Relaxed structures: SnMoSe4

Biaxial strain was applied to SnMoSe4 in the (0001) plane. Positive strain is tensile. The atoms and the rest of the lattice relaxed, so that the only stress is the imposed one.

SnMoSe4 (P-6m2), -1% biaxial strain in the (0001) plane, relaxed in rev-vdW-DF2 (VASP):
{"group": "P-6m2", "cell": {"a": 3.487, "c": 12.968}, "sites": [["Mo", "1e", "2/3", "1/3", 0], ["Se", "2h", "1/3", "2/3", 0.1247], ["Se", "2i", "2/3", "1/3", 0.3584], ["Sn", "1d", "1/3", "2/3", 0.5]]}

SnMoSe4 (P-6m2), -2% biaxial strain in the (0001) plane, relaxed in rev-vdW-DF2 (VASP):
{"group": "P-6m2", "cell": {"a": 3.451, "c": 13.094}, "sites": [["Mo", "1e", "2/3", "1/3", 0], ["Se", "2h", "1/3", "2/3", 0.1243], ["Se", "2i", "2/3", "1/3", 0.3582], ["Sn", "1d", "1/3", "2/3", 0.5]]}

SnMoSe4 (P-6m2), -3% biaxial strain in the (0001) plane, relaxed in rev-vdW-DF2 (VASP):
{"group": "P-6m2", "cell": {"a": 3.416, "c": 13.422}, "sites": [["Mo", "1e", "2/3", "1/3", 0], ["Se", "2h", "1/3", "2/3", 0.1221], ["Se", "2i", "2/3", "1/3", 0.3555], ["Sn", "1d", "1/3", "2/3", 0.5]]}

SnMoSe4 (P-6m2), -3% biaxial strain in the (0001) plane, other dimensions held, relaxed in rev-vdW-DF2 (VASP):
{"group": "P-6m2", "cell": {"a": 3.416, "c": 12.82}, "sites": [["Mo", "1e", "2/3", "1/3", 0], ["Se", "2h", "1/3", "2/3", 0.1274], ["Se", "2i", "2/3", "1/3", 0.3539], ["Sn", "1d", "1/3", "2/3", 0.5]]}
